Relaxed structures: LaCuO3

In LaCuO3, every Cu atom was replaced by Ag or Au. Each began in the structure of LaCuO3, and the atoms and the lattice relaxed within its symmetry.

LaCuO3 (Ama2), relaxed in PBEsol (VASP):
{"group": "Ama2", "cell": {"a": 5.408, "b": 12.652, "c": 3.985}, "sites": [["Cu", "4b", 0.25, 0.4242, 0.1479], ["La", "4b", 0.25, 0.165, 0.0006], ["O", "4a", 0, 0, 0.8661], ["O", "8c", 0.0161, 0.334, 0.9909]]}

LaCuO3 (Ama2), relaxed in optB88-vdW (SIESTA):
{"group": "Ama2", "cell": {"a": 5.5, "b": 12.854, "c": 4.028}, "sites": [["Cu", "4b", 0.25, 0.4249, 0.1437], ["La", "4b", 0.25, 0.1649, 0.0002], ["O", "4a", 0, 0, 0.8694], ["O", "8c", 0.0157, 0.3333, 0.9916]]}

LaAgO3 (Ama2), relaxed in PBEsol (VASP):
{"group": "Ama2", "cell": {"a": 5.66, "b": 13.018, "c": 3.977}, "sites": [["Ag", "4b", 0.25, 0.4222, 0.1545], ["La", "4b", 0.25, 0.1689, 0.9866], ["O", "4a", 0, 0, 0.9029], ["O", "8c", 0.006, 0.3291, 0.9761]]}

LaAgO3 (Ama2), relaxed in optB88-vdW (SIESTA):
{"group": "Ama2", "cell": {"a": 5.772, "b": 13.258, "c": 4.018}, "sites": [["Ag", "4b", 0.25, 0.4236, 0.1492], ["La", "4b", 0.25, 0.1691, 0.9847], ["O", "4a", 0, 0, 0.9109], ["O", "8c", 0.005, 0.3281, 0.9758]]}

LaAuO3 (Ama2), relaxed in PBEsol (VASP):
{"group": "Ama2", "cell": {"a": 5.67, "b": 13.049, "c": 4.003}, "sites": [["Au", "4b", 0.25, 0.4205, 0.1589], ["La", "4b", 0.25, 0.169, 0.9874], ["O", "4a", 0, 0, 0.9025], ["O", "8c", 0.0047, 0.329, 0.9738]]}

LaAuO3 (Ama2), relaxed in TM (VASP):
{"group": "Ama2", "cell": {"a": 5.718, "b": 13.031, "c": 4.015}, "sites": [["Au", "4b", 0.25, 0.4209, 0.1619], ["La", "4b", 0.25, 0.1685, 0.9835], ["O", "4a", 0, 0, 0.9123], ["O", "8c", 0.0049, 0.33, 0.9694]]}

LaAuO3 (Ama2), relaxed in optB88-vdW (SIESTA):
{"group": "Ama2", "cell": {"a": 5.776, "b": 13.286, "c": 4.04}, "sites": [["Au", "4b", 0.25, 0.4218, 0.1535], ["La", "4b", 0.25, 0.1689, 0.9862], ["O", "4a", 0, 0, 0.9082], ["O", "8c", 0.0042, 0.3279, 0.9742]]}

LaAuO3 (Ama2), held on the lattice of LaCuO3, relaxed in PBEsol (VASP):
{"group": "Ama2", "cell": {"a": 5.408, "b": 12.652, "c": 3.985}, "sites": [["Au", "4b", 0.25, 0.4211, 0.1678], ["La", "4b", 0.25, 0.1694, 0.9779], ["O", "4a", 0, 0, 0.931], ["O", "8c", 0.0012, 0.3309, 0.9598]]}

LaAuO3 (Ama2), held on the lattice of LaCuO3, relaxed in optB88-vdW (SIESTA):
{"group": "Ama2", "cell": {"a": 5.5, "b": 12.855, "c": 4.028}, "sites": [["Au", "4b", 0.25, 0.4226, 0.162], ["La", "4b", 0.25, 0.1695, 0.9769], ["O", "4a", 0, 0, 0.9359], ["O", "8c", 0.0003, 0.3296, 0.9608]]}
